Relaxed structures from a DFT study of Ga on Nb's site in LiNbO3 (R3c)

They can include metastable forms and reference structures, such as a clean host or a free molecule. Learned potentials proposed many of the starting structures, and made any amorphous part.

A periodic cell (GaLi16Nb15O48, charge -2), relaxed in r2SCAN:
80
Lattice="-5.1376 -8.8986 0 -10.2753 0 0 -5.1376 -2.9662 -9.2559" pbc="T T T"
Li -5.151 -2.974 -9.114
Nb -18.008 -10.378 -8.539
Nb -12.835 -10.393 -8.538
Nb -15.407 -5.917 -8.538
Nb -10.275 -5.929 -8.531
O -14.53 -10.561 -7.675
O -17.291 -8.833 -7.673
O -12.167 -8.829 -7.683
O -14.426 -7.304 -7.667
O -9.311 -7.311 -7.654
O -11.958 -6.088 -7.659
O -6.828 -6.125 -7.692
O -9.567 -4.404 -7.653
O -11.838 -2.843 -7.686
O -9.36 -10.582 -7.626
O -14.77 -4.394 -7.641
O -6.701 -2.808 -7.635
Li -15.414 -8.904 -6.953
Li -10.297 -8.991 -6.886
Li -12.923 -4.361 -6.899
Li -7.609 -4.424 -6.901
Ga -5.143 -2.97 -6.277
Nb -12.846 -7.408 -6.234
Nb -7.715 -7.413 -6.235
Nb -10.279 -2.971 -6.235
O -16.113 -10.323 -5.356
O -13.838 -8.792 -5.36
O -11.176 -7.585 -5.362
O -8.401 -5.882 -5.37
O -11.257 -4.335 -5.369
O -6.177 -4.314 -5.351
O -13.729 -3.196 -5.359
O -10.922 -10.3 -5.343
O -8.663 -8.782 -5.342
O -16.304 -7.585 -5.348
O -13.558 -5.913 -5.334
O -8.621 -3.108 -5.334
Li -12.793 -10.388 -4.686
Li -5.164 -5.876 -4.678
Li -12.889 -1.528 -4.705
Li -10.279 -5.935 -4.568
Nb -10.318 -9.003 -3.981
Nb -12.916 -4.362 -3.983
Nb -7.598 -4.426 -3.985
Nb -15.414 -8.897 -3.921
O -9.62 -7.385 -3.078
O -11.861 -5.768 -3.078
O -9.343 -4.646 -3.082
O -11.98 -9.072 -3.026
O -6.811 -9.062 -3.028
O -14.716 -7.375 -3.025
O -6.705 -5.832 -3.028
O -4.261 -4.629 -3.014
O -12.15 -2.893 -3.027
O -7.016 -2.899 -3.007
O -9.303 -1.368 -3.027
O -4.146 -1.376 -3.01
Li -12.806 -7.363 -2.325
Li -7.77 -7.399 -2.325
Li -10.256 -3.033 -2.319
Li -5.136 -2.97 -2.28
Nb -10.277 -5.936 -1.699
Nb -5.155 -5.942 -1.608
Nb -7.713 -1.467 -1.605
Nb -2.56 -1.483 -1.605
O -11.294 -7.275 -0.759
O -8.606 -6.143 -0.754
O -10.925 -4.38 -0.758
O -8.398 -8.856 -0.713
O -13.549 -8.848 -0.703
O -6.12 -7.311 -0.713
O -13.753 -6.104 -0.713
O -5.831 -4.395 -0.717
O -3.561 -2.851 -0.718
O -8.689 -2.84 -0.715
O -6.037 -1.654 -0.71
O -11.171 -1.644 -0.707
Li -10.302 -8.847 -0.005
Li -12.796 -4.455 -0.018
Li -7.736 -4.479 -0.02

A periodic cell (GaLi16Nb15O48), relaxed in r2SCAN:
80
Lattice="-5.1376 -8.8986 0 -10.2753 0 0 -5.1376 -2.9662 -9.2559" pbc="T T T"
Li -17.96 -7.406 -9.238
Li -12.838 -7.378 -9.223
Li -15.44 -3.074 -9.214
Li -10.228 -3.015 -9.25
Nb -17.749 -10.342 -8.66
Nb -15.445 -5.935 -8.55
Nb -12.83 -10.363 -8.507
Nb -10.262 -5.948 -8.53
O -17.236 -8.825 -7.658
O -14.424 -7.289 -7.662
O -9.311 -7.334 -7.653
O -11.968 -6.087 -7.682
O -6.872 -6.13 -7.711
O -14.87 -4.395 -7.677
O -11.75 -2.865 -7.728
O -14.494 -10.546 -7.64
O -12.15 -8.821 -7.628
O -9.574 -4.415 -7.642
O -6.715 -2.838 -7.646
O -9.068 -10.676 -7.299
Li -12.981 -4.321 -7.019
Li -15.377 -8.875 -6.893
Li -7.709 -4.485 -6.936
Li -10.265 -8.952 -6.816
Ga -5.401 -3 -6.278
Nb -12.854 -7.354 -6.246
Nb -7.704 -7.406 -6.228
Nb -10.293 -2.973 -6.224
O -13.806 -2.599 -6.076
O -16.08 -10.305 -5.363
O -8.394 -5.866 -5.365
O -13.551 -5.736 -5.395
O -11.015 -10.282 -5.335
O -13.847 -8.708 -5.344
O -8.713 -8.721 -5.326
O -16.31 -7.57 -5.331
O -11.212 -7.541 -5.331
O -6.15 -4.365 -5.291
O -11.338 -4.294 -5.324
O -8.626 -3.142 -5.331
Li -7.722 -10.329 -4.701
Li -12.865 -10.361 -4.635
Li -10.178 -5.988 -4.624
Li -5.133 -5.893 -4.645
Nb -10.36 -9.006 -3.977
Nb -7.603 -4.436 -3.973
Nb -15.416 -8.889 -3.914
Nb -12.798 -4.591 -3.849
O -12.24 -2.914 -3.151
O -6.827 -9.084 -3.056
O -9.641 -7.373 -3.056
O -9.406 -4.659 -3.08
O -4.247 -4.625 -3.05
O -11.997 -9.079 -2.998
O -14.722 -7.348 -3.022
O -6.734 -5.833 -2.979
O -7.049 -2.916 -2.998
O -9.3 -1.351 -3.025
O -4.171 -1.387 -3.041
O -11.92 -5.907 -2.938
Li -7.747 -7.473 -2.363
Li -12.878 -7.499 -2.293
Li -10.297 -2.974 -2.33
Li -5.144 -2.989 -2.283
Nb -10.127 -5.907 -1.682
Nb -5.17 -5.96 -1.59
Nb -7.717 -1.485 -1.576
Nb -2.603 -1.491 -1.635
O -10.956 -4.452 -0.761
O -11.187 -1.727 -0.797
O -13.535 -8.846 -0.662
O -8.361 -8.847 -0.721
O -11.174 -7.328 -0.716
O -6.076 -7.328 -0.663
O -8.522 -6.108 -0.717
O -5.817 -4.407 -0.717
O -8.714 -2.854 -0.715
O -3.577 -2.858 -0.729
O -6.035 -1.679 -0.715
O -13.767 -6.163 -0.622

A periodic cell (GaLi16Nb15O48, atomic moments summing to 1.7 μB), relaxed in r2SCAN:
80
Lattice="-5.1376 -8.8986 0 -10.2753 0 0 -5.1376 -2.9662 -9.2559" pbc="T T T"
Li -15.43 -11.85 -9.253
Li -5.141 -2.966 -9.221
Nb -18.013 -10.376 -8.542
Nb -12.837 -10.405 -8.542
Nb -15.396 -5.912 -8.542
Nb -10.272 -5.93 -8.533
O -14.536 -10.565 -7.67
O -9.389 -10.55 -7.659
O -12.159 -8.856 -7.677
O -17.292 -8.827 -7.669
O -14.419 -7.307 -7.663
O -11.947 -6.122 -7.654
O -6.804 -6.098 -7.675
O -14.724 -4.387 -7.661
O -11.872 -2.839 -7.67
O -6.715 -2.848 -7.663
O -9.283 -7.289 -7.649
O -9.599 -4.393 -7.648
Li -10.264 -8.908 -6.951
Li -12.858 -4.456 -6.952
Li -15.416 -8.905 -6.945
Li -7.699 -4.427 -6.948
Ga -5.138 -2.967 -6.456
Nb -12.871 -7.435 -6.244
Nb -7.682 -7.427 -6.244
Nb -10.281 -2.938 -6.241
O -16.121 -10.31 -5.357
O -13.841 -8.809 -5.357
O -11.171 -7.688 -5.377
O -16.286 -7.583 -5.351
O -8.319 -5.831 -5.378
O -11.341 -4.295 -5.383
O -6.095 -4.275 -5.353
O -13.8 -3.138 -5.35
O -10.926 -10.393 -5.34
O -8.675 -8.754 -5.332
O -13.519 -5.91 -5.333
O -8.633 -3.132 -5.331
Li -10.272 -5.928 -4.6
Li -5.127 -5.901 -4.63
Li -7.685 -1.506 -4.636
Li -2.597 -1.487 -4.639
Nb -15.411 -8.897 -3.91
Nb -10.268 -8.905 -3.912
Nb -12.849 -4.45 -3.912
Nb -7.706 -4.442 -3.911
O -9.59 -7.348 -3.058
O -11.844 -5.816 -3.057
O -9.393 -4.632 -3.064
O -11.95 -9.079 -3.032
O -6.816 -9.079 -3.036
O -14.726 -7.359 -3.033
O -6.716 -5.808 -3.031
O -4.252 -4.618 -3.04
O -12.16 -2.914 -3.031
O -7.01 -2.91 -3.032
O -9.29 -1.366 -3.03
O -4.156 -1.378 -3.031
Li -12.831 -7.403 -2.306
Li -7.723 -7.41 -2.31
Li -10.27 -2.987 -2.308
Li -5.136 -2.968 -2.271
Nb -10.277 -5.935 -1.605
Nb -5.146 -5.938 -1.601
Nb -7.707 -1.472 -1.602
Nb -2.562 -1.484 -1.6
O -13.534 -8.837 -0.718
O -8.401 -8.844 -0.728
O -11.276 -7.291 -0.736
O -6.128 -7.302 -0.722
O -13.738 -6.102 -0.726
O -8.597 -6.123 -0.736
O -10.947 -4.384 -0.737
O -5.817 -4.393 -0.721
O -8.691 -2.846 -0.724
O -3.562 -2.844 -0.72
O -11.169 -1.654 -0.715
O -6.037 -1.662 -0.712
Li -7.706 -4.467 -0.006
Li -12.824 -4.443 -0.004

A periodic cell (GaLi16Nb15O48, charge +2), relaxed in r2SCAN:
80
Lattice="-5.1376 -8.8986 0 -10.2753 0 0 -5.1376 -2.9662 -9.2559" pbc="T T T"
Li -17.957 -7.419 -9.228
Li -10.274 -2.988 -9.232
Nb -12.865 -10.371 -8.567
Nb -10.242 -5.944 -8.581
Nb -18.002 -10.383 -8.532
Nb -15.37 -5.901 -8.54
O -6.877 -2.983 -7.774
O -14.548 -10.558 -7.678
O -17.28 -8.827 -7.665
O -14.384 -7.297 -7.663
O -9.227 -7.257 -7.656
O -11.916 -6.2 -7.684
O -9.659 -4.387 -7.659
O -9.386 -10.513 -7.6
O -12.112 -8.944 -7.589
O -6.758 -6.071 -7.65
O -14.64 -4.395 -7.61
O -11.897 -2.847 -7.637
Li -12.745 -4.545 -7.067
Li -15.398 -8.894 -6.954
Li -10.191 -8.81 -6.986
Li -7.843 -4.504 -7.028
Ga -5.304 -2.961 -6.872
Nb -12.846 -7.43 -6.251
Nb -7.631 -7.427 -6.254
Nb -10.286 -2.922 -6.242
O -16.106 -10.299 -5.356
O -13.806 -8.8 -5.357
O -11.14 -7.687 -5.369
O -13.475 -5.842 -5.359
O -8.265 -5.801 -5.393
O -11.381 -4.279 -5.376
O -8.677 -8.741 -5.35
O -16.252 -7.567 -5.35
O -5.871 -4.095 -5.259
O -8.628 -3.167 -5.346
O -5.71 -1.769 -5.273
Li -10.197 -5.954 -4.762
Li -15.354 -5.908 -4.58
O -5.072 -2.991 -4.649
Li -7.708 -1.543 -4.57
Li -7.612 -10.204 -4.476
Nb -15.36 -8.885 -3.927
Nb -10.218 -8.82 -3.89
Nb -7.786 -4.463 -3.887
Nb -12.727 -4.607 -3.846
O -11.902 -9.103 -3.062
O -6.693 -5.78 -3.067
O -4.188 -4.68 -3.065
O -12.216 -2.929 -3.129
O -4.089 -1.334 -3.073
O -6.758 -9.089 -3.026
O -14.702 -7.365 -3.014
O -9.531 -7.334 -3.006
O -11.817 -5.933 -2.968
O -9.441 -4.635 -3.029
O -7.08 -2.914 -3.03
O -9.269 -1.347 -3.016
Li -5.126 -2.985 -2.461
Li -7.627 -7.42 -2.318
Li -10.299 -2.931 -2.308
Li -12.842 -7.496 -2.238
Nb -5.12 -5.91 -1.608
Nb -7.663 -1.5 -1.609
Nb -2.588 -1.489 -1.608
Nb -10.246 -5.944 -1.514
O -8.411 -8.845 -0.769
O -6.139 -7.282 -0.752
O -11.15 -1.713 -0.77
O -13.486 -8.821 -0.746
O -11.232 -7.309 -0.671
O -13.733 -6.113 -0.703
O -8.548 -6.075 -0.694
O -10.945 -4.408 -0.686
O -5.815 -4.382 -0.744
O -3.535 -2.871 -0.728
O -8.672 -2.832 -0.7
O -6 -1.66 -0.728
Li -15.412 -8.911 -0.598
Li -7.672 -4.402 -0.006

A periodic cell (GaLi16Nb15O48, charge +4), relaxed in r2SCAN:
80
Lattice="-5.1376 -8.8986 0 -10.2753 0 0 -5.1376 -2.9662 -9.2559" pbc="T T T"
Li -7.757 -7.456 -9.239
Li -12.777 -7.389 -9.23
Li -10.273 -3.012 -9.213
Nb -12.893 -10.348 -8.566
Nb -15.409 -6.073 -8.607
Nb -10.24 -5.941 -8.56
Nb -17.986 -10.376 -8.519
O -14.553 -10.572 -7.657
O -14.384 -7.36 -7.657
O -14.498 -4.548 -7.733
O -6.927 -2.978 -7.749
O -12.11 -8.937 -7.599
O -17.298 -8.826 -7.642
O -9.208 -7.245 -7.618
O -11.902 -6.233 -7.65
O -6.716 -6.038 -7.581
O -9.672 -4.39 -7.633
O -11.895 -2.843 -7.612
O -9.354 -10.508 -7.498
Ga -5.204 -3.098 -7.394
Li -10.221 -8.819 -6.955
Li -12.691 -4.58 -7.021
Li -7.855 -4.494 -6.976
Li -15.408 -8.92 -6.945
Nb -12.844 -7.449 -6.238
Nb -7.653 -7.426 -6.22
Nb -10.297 -2.924 -6.24
O -5.492 -3.848 -5.5
O -8.279 -5.798 -5.352
O -11.378 -4.282 -5.353
O -16.112 -10.311 -5.342
O -13.805 -8.829 -5.35
O -8.672 -8.731 -5.28
O -11.141 -7.724 -5.334
O -16.25 -7.56 -5.341
O -13.457 -5.872 -5.335
O -8.606 -3.191 -5.33
O -5.774 -1.7 -5.132
Li -10.256 -5.955 -4.91
O -5.067 -2.771 -4.823
Li -15.325 -5.918 -4.559
Li -7.822 -1.54 -4.545
Li -7.611 -10.225 -4.439
Nb -15.369 -8.866 -3.974
Nb -10.196 -8.757 -3.814
Nb -12.722 -4.612 -3.822
Nb -7.898 -4.459 -3.839
O -6.675 -5.721 -3.108
O -4.208 -4.651 -3.09
O -12.239 -2.925 -3.114
O -7.053 -2.899 -3.086
O -11.884 -9.082 -3.003
O -6.72 -9.102 -2.977
O -14.726 -7.38 -2.979
O -9.491 -7.263 -2.966
O -9.271 -1.304 -2.977
O -4.109 -1.314 -3.028
O -11.824 -5.946 -2.935
O -9.495 -4.586 -2.949
Li -7.601 -7.417 -2.312
Li -5.111 -2.978 -2.324
Li -10.341 -2.876 -2.337
Li -12.877 -7.488 -2.236
Nb -5.132 -5.897 -1.606
Nb -7.661 -1.508 -1.587
Nb -2.592 -1.495 -1.574
Nb -10.266 -5.991 -1.494
Li -15.416 -8.91 -1.163
O -8.415 -8.836 -0.752
O -6.149 -7.274 -0.756
O -13.508 -8.846 -0.697
O -13.756 -6.136 -0.68
O -8.572 -6.065 -0.674
O -11.014 -4.43 -0.688
O -5.81 -4.372 -0.734
O -8.666 -2.887 -0.731
O -3.547 -2.883 -0.707
O -11.155 -1.708 -0.742
O -6.008 -1.674 -0.704
O -11.246 -7.331 -0.637

A periodic cell (GaLi16Nb15O48, charge -1, atomic moments summing to 0.8 μB), relaxed in r2SCAN:
80
Lattice="-5.1376 -8.8986 0 -10.2753 0 0 -5.1376 -2.9662 -9.2559" pbc="T T T"
Li -5.138 -2.957 -9.163
Nb -18.01 -10.384 -8.54
Nb -12.834 -10.413 -8.542
Nb -15.41 -5.921 -8.536
Nb -10.276 -5.918 -8.536
O -14.526 -10.568 -7.675
O -12.152 -8.853 -7.678
O -17.306 -8.835 -7.67
O -14.424 -7.315 -7.665
O -9.296 -7.295 -7.662
O -6.816 -6.118 -7.67
O -14.729 -4.409 -7.655
O -9.569 -4.397 -7.658
O -11.842 -2.843 -7.69
O -9.367 -10.595 -7.616
O -11.946 -6.111 -7.648
O -6.689 -2.821 -7.647
Li -15.431 -8.918 -6.95
Li -10.255 -8.938 -6.967
Li -12.87 -4.403 -6.912
Li -7.637 -4.421 -6.898
Ga -5.101 -3.059 -6.362
Nb -12.869 -7.436 -6.25
Nb -7.718 -7.417 -6.233
Nb -10.283 -2.961 -6.235
O -16.121 -10.318 -5.36
O -13.854 -8.8 -5.358
O -8.705 -8.789 -5.35
O -11.172 -7.704 -5.376
O -8.396 -5.883 -5.363
O -11.268 -4.333 -5.38
O -6.168 -4.289 -5.351
O -10.983 -10.413 -5.33
O -16.314 -7.586 -5.348
O -13.528 -5.932 -5.335
O -13.749 -3.206 -5.349
O -8.632 -3.116 -5.33
Li -5.153 -5.881 -4.651
Li -12.893 -1.527 -4.703
Li -10.283 -5.912 -4.577
Li -7.728 -1.494 -4.632
Nb -12.907 -4.365 -3.983
Nb -7.609 -4.421 -3.976
Nb -15.431 -8.891 -3.915
Nb -10.26 -8.875 -3.895
O -9.57 -7.352 -3.051
O -11.834 -5.768 -3.078
O -9.336 -4.638 -3.066
O -11.951 -9.067 -3.036
O -6.833 -9.064 -3.039
O -14.726 -7.37 -3.031
O -6.703 -5.817 -3.031
O -4.249 -4.639 -3.018
O -12.156 -2.884 -3.035
O -7.018 -2.88 -3.019
O -9.306 -1.352 -3.019
O -4.181 -1.382 -3.038
Li -12.814 -7.356 -2.324
Li -7.722 -7.386 -2.287
Li -10.255 -3.001 -2.334
Li -5.144 -2.977 -2.277
Nb -10.293 -5.879 -1.65
Nb -5.15 -5.933 -1.606
Nb -7.714 -1.471 -1.603
Nb -2.556 -1.487 -1.611
O -11.283 -7.259 -0.757
O -13.542 -8.839 -0.715
O -8.399 -8.849 -0.733
O -6.125 -7.305 -0.721
O -13.753 -6.107 -0.707
O -8.622 -6.126 -0.736
O -10.963 -4.352 -0.741
O -5.823 -4.387 -0.723
O -8.697 -2.84 -0.716
O -3.564 -2.842 -0.726
O -6.042 -1.652 -0.707
O -11.177 -1.641 -0.698
Li -10.295 -8.853 -0.005
Li -12.832 -4.45 -0.001
Li -7.718 -4.478 -0.018

A periodic cell (GaLi16Nb15O48, charge +1, atomic moments summing to 0.8 μB), relaxed in r2SCAN:
80
Lattice="-5.1376 -8.8986 0 -10.2753 0 0 -5.1376 -2.9662 -9.2559" pbc="T T T"
Li -17.984 -7.446 -9.237
Li -12.788 -7.384 -9.241
Nb -18.042 -10.395 -8.557
Nb -15.401 -5.985 -8.572
Nb -10.245 -5.93 -8.56
Nb -12.858 -10.378 -8.525
O -9.433 -10.678 -7.696
O -14.55 -10.544 -7.659
O -17.341 -8.859 -7.659
O -14.399 -7.333 -7.666
O -9.267 -7.306 -7.68
O -11.928 -6.196 -7.678
O -6.787 -6.122 -7.671
O -14.619 -4.49 -7.668
O -11.88 -2.851 -7.697
O -6.812 -2.924 -7.7
O -12.111 -8.919 -7.574
O -9.643 -4.401 -7.633
Li -12.751 -4.539 -7.079
Li -10.202 -8.909 -7.049
Li -15.443 -8.891 -6.937
Li -7.78 -4.495 -6.921
Ga -5.315 -3.272 -6.693
Nb -10.328 -2.9 -6.253
Nb -12.841 -7.424 -6.227
Nb -7.703 -7.418 -6.239
O -16.142 -10.283 -5.355
O -8.433 -5.888 -5.394
O -13.511 -5.839 -5.365
O -6.22 -4.354 -5.423
O -11.47 -4.227 -5.394
O -13.841 -8.784 -5.349
O -8.712 -8.759 -5.323
O -11.172 -7.676 -5.321
O -16.305 -7.578 -5.349
O -8.7 -3.133 -5.329
O -4.149 -2.539 -5.218
O -5.304 -1.807 -5.159
Li -5.145 -5.858 -4.686
Li -10.221 -5.853 -4.625
Li -7.665 -10.271 -4.486
Li -7.893 -1.504 -4.493
Nb -7.611 -4.454 -4.018
Nb -15.408 -8.853 -3.913
Nb -10.192 -8.796 -3.839
Nb -12.778 -4.563 -3.846
O -11.915 -9.132 -3.119
O -6.7 -5.819 -3.051
O -9.373 -4.681 -3.079
O -4.251 -4.606 -3.1
O -12.212 -2.915 -3.081
O -7.027 -2.894 -3.08
O -9.284 -1.346 -3.052
O -6.794 -9.078 -3.017
O -14.697 -7.345 -3.032
O -9.498 -7.328 -2.96
O -11.832 -5.888 -3.009
O -4.124 -1.288 -2.931
Li -10.25 -2.981 -2.399
Li -7.629 -7.409 -2.263
Li -5.119 -2.951 -2.343
Li -12.815 -7.476 -2.248
Nb -10.187 -5.888 -1.57
Nb -5.152 -5.917 -1.628
Nb -7.685 -1.517 -1.627
Nb -2.55 -1.474 -1.569
O -13.488 -8.833 -0.793
O -5.808 -4.372 -0.754
O -8.38 -8.832 -0.706
O -6.137 -7.27 -0.724
O -11.242 -7.247 -0.733
O -13.755 -6.109 -0.722
O -8.554 -6.069 -0.652
O -10.972 -4.369 -0.743
O -8.672 -2.868 -0.742
O -3.531 -2.856 -0.698
O -11.131 -1.661 -0.72
O -6.025 -1.667 -0.719
Li -15.377 -8.872 -0.182
Li -10.309 -8.87 -0.016

A periodic cell (GaLi16Nb15O48, charge +3, atomic moments summing to 0.9 μB), relaxed in r2SCAN:
80
Lattice="-5.1376 -8.8986 0 -10.2753 0 0 -5.1376 -2.9662 -9.2559" pbc="T T T"
Li -12.8 -7.375 -9.251
Li -7.71 -7.42 -9.23
Li -10.261 -3.002 -9.222
Nb -12.877 -10.359 -8.571
Nb -15.375 -5.954 -8.568
Nb -10.242 -5.937 -8.567
Nb -17.975 -10.387 -8.534
O -6.917 -2.978 -7.756
O -14.547 -10.572 -7.664
O -17.284 -8.829 -7.65
O -14.377 -7.315 -7.661
O -11.905 -6.215 -7.666
O -14.571 -4.467 -7.662
O -9.356 -10.484 -7.572
O -12.11 -8.946 -7.587
O -9.214 -7.242 -7.641
O -6.738 -6.06 -7.621
O -9.664 -4.388 -7.639
O -11.899 -2.841 -7.604
Ga -5.242 -3.011 -7.148
Li -15.391 -8.903 -6.965
Li -10.202 -8.789 -7
Li -12.717 -4.562 -7.043
Li -7.847 -4.505 -7.001
Nb -12.847 -7.437 -6.252
Nb -7.627 -7.426 -6.247
Nb -10.281 -2.919 -6.232
O -13.81 -8.806 -5.353
O -11.138 -7.7 -5.357
O -8.28 -5.802 -5.378
O -11.36 -4.288 -5.355
O -5.689 -3.998 -5.368
O -16.107 -10.305 -5.344
O -8.672 -8.729 -5.321
O -16.249 -7.551 -5.34
O -13.458 -5.855 -5.343
O -8.6 -3.171 -5.329
O -5.648 -1.787 -5.304
Li -10.24 -5.949 -4.932
O -5.325 -2.908 -4.62
Li -7.606 -10.211 -4.461
Li -15.327 -5.915 -4.549
Li -7.792 -1.502 -4.521
Nb -15.371 -8.871 -3.949
Nb -10.187 -8.774 -3.857
Nb -7.871 -4.486 -3.851
Nb -12.711 -4.619 -3.826
O -11.886 -9.134 -3.077
O -6.686 -5.756 -3.087
O -4.192 -4.664 -3.076
O -12.217 -2.932 -3.124
O -4.09 -1.333 -3.072
O -6.742 -9.087 -3
O -14.709 -7.376 -2.987
O -9.507 -7.308 -2.968
O -9.481 -4.619 -2.978
O -7.093 -2.931 -3.035
O -9.278 -1.316 -2.989
O -11.821 -5.955 -2.932
Li -12.85 -7.518 -2.254
Li -7.609 -7.41 -2.305
Li -5.108 -2.984 -2.313
Li -10.321 -2.902 -2.297
Nb -5.122 -5.897 -1.603
Nb -7.658 -1.513 -1.599
Nb -2.599 -1.486 -1.603
Nb -10.261 -5.96 -1.486
Li -15.405 -8.909 -0.974
O -8.41 -8.844 -0.761
O -6.143 -7.273 -0.754
O -11.163 -1.716 -0.759
O -13.478 -8.831 -0.733
O -13.745 -6.114 -0.682
O -8.564 -6.07 -0.674
O -10.975 -4.418 -0.678
O -5.812 -4.372 -0.739
O -8.676 -2.854 -0.723
O -3.555 -2.875 -0.733
O -5.997 -1.666 -0.718
O -11.232 -7.33 -0.647

A periodic cell (GaLi16Nb15O48, charge -4), relaxed in r2SCAN:
80
Lattice="-5.1376 -8.8986 0 -10.2753 0 0 -5.1376 -2.9662 -9.2559" pbc="T T T"
Li -5.135 -2.931 -9.121
Nb -12.807 -10.446 -8.609
Nb -10.244 -5.984 -8.619
Nb -17.995 -10.361 -8.53
Nb -15.402 -5.9 -8.537
O -14.535 -10.535 -7.662
O -17.265 -8.831 -7.657
O -14.444 -7.293 -7.667
O -9.281 -7.335 -7.655
O -6.822 -6.108 -7.685
O -11.857 -2.84 -7.683
O -9.357 -10.562 -7.63
O -12.212 -8.842 -7.628
O -11.959 -6.064 -7.649
O -14.747 -4.388 -7.633
O -9.605 -4.421 -7.595
O -6.676 -2.829 -7.626
Li -10.32 -8.992 -6.914
Li -15.38 -8.906 -6.948
Li -12.885 -4.392 -6.912
Li -7.626 -4.427 -6.905
Nb -12.772 -7.387 -6.315
Nb -10.207 -2.968 -6.315
Ga -5.146 -2.962 -6.278
Nb -7.722 -7.407 -6.229
O -16.113 -10.308 -5.352
O -11.135 -7.567 -5.36
O -8.406 -5.875 -5.362
O -10.928 -10.283 -5.344
O -8.645 -8.786 -5.326
O -13.834 -8.706 -5.3
O -16.313 -7.553 -5.35
O -13.558 -5.878 -5.347
O -6.16 -4.322 -5.341
O -11.256 -4.25 -5.302
O -13.751 -3.15 -5.348
O -8.578 -3.096 -5.334
Li -12.794 -10.35 -4.691
Li -5.136 -5.89 -4.678
Li -12.849 -1.538 -4.672
Li -10.275 -5.887 -4.572
Nb -12.902 -4.406 -4.075
Nb -10.315 -8.985 -3.981
Nb -15.384 -8.95 -4.007
Nb -7.59 -4.409 -3.977
O -9.604 -7.376 -3.069
O -11.847 -5.781 -3.066
O -9.34 -4.626 -3.081
O -11.976 -9.057 -3.023
O -6.818 -9.044 -3.023
O -14.765 -7.395 -2.966
O -6.731 -5.821 -3.019
O -4.264 -4.611 -3
O -12.196 -2.907 -2.982
O -6.989 -2.893 -2.997
O -9.279 -1.39 -3.026
O -4.167 -1.359 -3.003
Li -12.817 -7.366 -2.326
Li -7.744 -7.41 -2.305
Li -10.277 -3.034 -2.345
Li -5.1 -2.973 -2.285
Nb -10.284 -5.933 -1.698
Nb -5.082 -5.936 -1.684
Nb -2.486 -1.464 -1.687
Nb -7.72 -1.464 -1.601
O -8.617 -6.114 -0.753
O -10.93 -4.373 -0.753
O -13.552 -8.842 -0.696
O -8.402 -8.831 -0.708
O -11.277 -7.282 -0.748
O -13.706 -6.097 -0.711
O -5.833 -4.379 -0.704
O -8.668 -2.847 -0.702
O -3.558 -2.77 -0.663
O -11.125 -1.635 -0.709
O -6.045 -1.621 -0.711
O -6.118 -7.233 -0.644
Li -10.261 -8.864 -0.017
Li -7.701 -4.503 -0.011
Li -12.799 -4.42 -0.028

A periodic cell (GaLi16Nb15O48, charge -3, atomic moments summing to 0.9 μB), relaxed in r2SCAN:
80
Lattice="-5.1376 -8.8986 0 -10.2753 0 0 -5.1376 -2.9662 -9.2559" pbc="T T T"
Li -5.148 -2.957 -9.12
Nb -12.827 -10.434 -8.58
Nb -10.26 -5.97 -8.588
Nb -18.003 -10.373 -8.536
Nb -15.408 -5.911 -8.539
O -14.537 -10.543 -7.657
O -17.282 -8.837 -7.666
O -14.436 -7.299 -7.671
O -9.3 -7.329 -7.654
O -6.829 -6.123 -7.691
O -11.847 -2.844 -7.689
O -9.36 -10.579 -7.629
O -12.203 -8.843 -7.649
O -11.962 -6.071 -7.645
O -14.763 -4.394 -7.637
O -9.596 -4.417 -7.621
O -6.691 -2.826 -7.63
Li -10.318 -8.999 -6.902
Li -15.402 -8.901 -6.945
Li -12.909 -4.372 -6.899
Li -7.623 -4.434 -6.904
Nb -12.802 -7.397 -6.289
Nb -10.241 -2.978 -6.279
Ga -5.149 -2.97 -6.277
Nb -7.727 -7.416 -6.236
O -16.314 -7.58 -5.354
O -11.157 -7.58 -5.362
O -8.406 -5.882 -5.367
O -13.745 -3.182 -5.359
O -16.118 -10.327 -5.345
O -10.929 -10.296 -5.346
O -8.659 -8.791 -5.336
O -13.843 -8.741 -5.324
O -13.564 -5.903 -5.328
O -11.263 -4.29 -5.33
O -6.174 -4.323 -5.348
O -8.602 -3.104 -5.333
Li -12.798 -10.368 -4.694
Li -5.162 -5.892 -4.678
Li -12.878 -1.54 -4.688
Li -10.28 -5.916 -4.569
Nb -10.321 -8.997 -3.982
Nb -15.398 -8.934 -3.976
Nb -12.919 -4.4 -4.033
Nb -7.596 -4.421 -3.98
O -9.617 -7.385 -3.076
O -11.858 -5.781 -3.073
O -9.344 -4.642 -3.082
O -11.982 -9.071 -3.027
O -6.817 -9.051 -3.018
O -14.751 -7.391 -2.99
O -6.718 -5.83 -3.028
O -4.267 -4.613 -2.996
O -12.184 -2.909 -3
O -7.005 -2.902 -3.002
O -9.294 -1.386 -3.028
O -4.159 -1.368 -3.01
Li -12.819 -7.371 -2.328
Li -7.763 -7.404 -2.314
Li -10.273 -3.039 -2.334
Li -5.124 -2.965 -2.273
Nb -10.285 -5.938 -1.698
Nb -5.115 -5.944 -1.653
Nb -2.517 -1.475 -1.662
Nb -7.724 -1.47 -1.605
O -11.289 -7.284 -0.756
O -8.618 -6.138 -0.757
O -10.932 -4.382 -0.758
O -8.404 -8.851 -0.699
O -13.554 -8.848 -0.702
O -6.124 -7.265 -0.669
O -13.729 -6.103 -0.713
O -5.839 -4.396 -0.7
O -8.686 -2.849 -0.71
O -3.568 -2.801 -0.686
O -11.15 -1.644 -0.709
O -6.048 -1.647 -0.714
Li -10.289 -8.864 -0.005
Li -7.729 -4.497 -0.011
Li -12.803 -4.437 -0.025
